Relaxed structures: Cu2GeSSe2

Shear strain was applied to Cu2GeSSe2 between [100] and [010]. The strain is the decrease of the right angle between them, in hundredths of a radian. Indices refer to the conventional cell of the ordered crystal (Cmc21). Only the atoms relaxed in the strained cells.

Cu2GeSSe2 (Cmc21), relaxed in PBEsol (Quantum ESPRESSO):
{"group": "Cmc2_1", "cell": {"a": 11.497, "b": 6.607, "c": 6.305}, "sites": [["Cu", "8b", 0.1551, 0.1746, 0.9996], ["Ge", "4a", 0, 0.3331, 0.5081], ["S", "4a", 0, 0.3335, 0.13], ["Se", "8b", 0.1701, 0.1661, 0.6242]]}

Cu2GeSSe2 (Cmc21), +1.12% shear strain between [100] and [010], relaxed in HSE06 (VASP):
{"group": "P2_1", "cell": {"a": 6.703, "b": 6.352, "c": 6.717, "beta": 119.42}, "sites": [["Cu", "2a", 0.307, 0.0006, 0.9803], ["Cu", "2a", 0.3077, 0.5015, 0.3259], ["Ge", "2a", 0.0006, 0.9885, 0.3347], ["S", "2a", 0.0009, 0.8617, 0.6567], ["Se", "2a", 0.33, 0.3806, 0.9919], ["Se", "2a", 0.3342, 0.8814, 0.3388]]}

Cu2GeSSe2 (Cmc21), +1.12% shear strain between [100] and [010], relaxed in PBEsol (Quantum ESPRESSO):
{"group": "P2_1", "cell": {"a": 6.598, "b": 6.305, "c": 6.607, "beta": 119.4}, "sites": [["Cu", "2a", 0.3094, 0, 0.9795], ["Cu", "2a", 0.311, 0.5009, 0.3298], ["Ge", "2a", 0.0001, 0.9919, 0.3332], ["S", "2a", 0.0007, 0.87, 0.6668], ["Se", "2a", 0.3385, 0.3754, 0.0026], ["Se", "2a", 0.3419, 0.8762, 0.3364]]}

Cu2GeSSe2 (Cmc21), +1.12% shear strain between [100] and [010], relaxed in r2SCAN (VASP):
{"group": "P2_1", "cell": {"a": 6.647, "b": 6.348, "c": 6.661, "beta": 119.43}, "sites": [["Cu", "2a", 0.3085, 0.0001, 0.98], ["Cu", "2a", 0.3102, 0.5009, 0.3284], ["Ge", "2a", 0.0001, 0.9911, 0.3342], ["S", "2a", 0.0006, 0.8674, 0.6637], ["Se", "2a", 0.3347, 0.377, 0.9977], ["Se", "2a", 0.3379, 0.8778, 0.3374]]}

Cu2GeSSe2 (Cmc21), +2.25% shear strain between [100] and [010], relaxed in HSE06 (VASP):
{"group": "P2_1", "cell": {"a": 6.67, "b": 6.352, "c": 6.717, "beta": 118.93}, "sites": [["Cu", "2a", 0.3066, 0.0002, 0.9796], ["Cu", "2a", 0.3085, 0.5019, 0.326], ["Ge", "2a", 0.0011, 0.9885, 0.3351], ["S", "2a", 0.0016, 0.8617, 0.6572], ["Se", "2a", 0.328, 0.3802, 0.9902], ["Se", "2a", 0.3361, 0.8817, 0.3389]]}

Cu2GeSSe2 (Cmc21), +2.25% shear strain between [100] and [010], relaxed in PBEsol (Quantum ESPRESSO):
{"group": "P2_1", "cell": {"a": 6.566, "b": 6.305, "c": 6.607, "beta": 118.91}, "sites": [["Cu", "2a", 0.3088, 0.9996, 0.9787], ["Cu", "2a", 0.3119, 0.5012, 0.3299], ["Ge", "2a", 0.0003, 0.9919, 0.3333], ["S", "2a", 0.0015, 0.87, 0.6672], ["Se", "2a", 0.3367, 0.375, 0.0013], ["Se", "2a", 0.3435, 0.8765, 0.3366]]}

Cu2GeSSe2 (Cmc21), +2.25% shear strain between [100] and [010], relaxed in r2SCAN (VASP):
{"group": "P2_1", "cell": {"a": 6.614, "b": 6.348, "c": 6.661, "beta": 118.94}, "sites": [["Cu", "2a", 0.3077, 0.9997, 0.979], ["Cu", "2a", 0.3113, 0.5013, 0.3285], ["Ge", "2a", 0.0002, 0.9912, 0.3342], ["S", "2a", 0.0012, 0.8674, 0.664], ["Se", "2a", 0.333, 0.3766, 0.9964], ["Se", "2a", 0.3395, 0.8781, 0.3375]]}

Cu2GeSSe2 (Cmc21), +3.38% shear strain between [100] and [010], relaxed in HSE06 (VASP):
{"group": "P2_1", "cell": {"a": 6.638, "b": 6.352, "c": 6.718, "beta": 118.44}, "sites": [["Cu", "2a", 0.3058, 0.9998, 0.9783], ["Cu", "2a", 0.3095, 0.5025, 0.3258], ["Ge", "2a", 0.0014, 0.9885, 0.3351], ["S", "2a", 0.002, 0.8616, 0.6573], ["Se", "2a", 0.3262, 0.3797, 0.9887], ["Se", "2a", 0.3379, 0.8823, 0.3389]]}

Cu2GeSSe2 (Cmc21), +3.38% shear strain between [100] and [010], relaxed in PBEsol (Quantum ESPRESSO):
{"group": "P2_1", "cell": {"a": 6.533, "b": 6.305, "c": 6.608, "beta": 118.42}, "sites": [["Cu", "2a", 0.3081, 0.9991, 0.9778], ["Cu", "2a", 0.3126, 0.5018, 0.33], ["Ge", "2a", 0.0005, 0.9919, 0.3333], ["S", "2a", 0.0023, 0.8699, 0.6676], ["Se", "2a", 0.3348, 0.3746, 0], ["Se", "2a", 0.3453, 0.877, 0.3367]]}

Cu2GeSSe2 (Cmc21), +3.38% shear strain between [100] and [010], relaxed in r2SCAN (VASP):
{"group": "P2_1", "cell": {"a": 6.581, "b": 6.348, "c": 6.661, "beta": 118.45}, "sites": [["Cu", "2a", 0.3068, 0.9993, 0.9777], ["Cu", "2a", 0.3126, 0.5018, 0.3287], ["Ge", "2a", 0.0002, 0.9911, 0.3342], ["S", "2a", 0.0016, 0.8674, 0.6642], ["Se", "2a", 0.3313, 0.3761, 0.9951], ["Se", "2a", 0.3411, 0.8786, 0.3374]]}
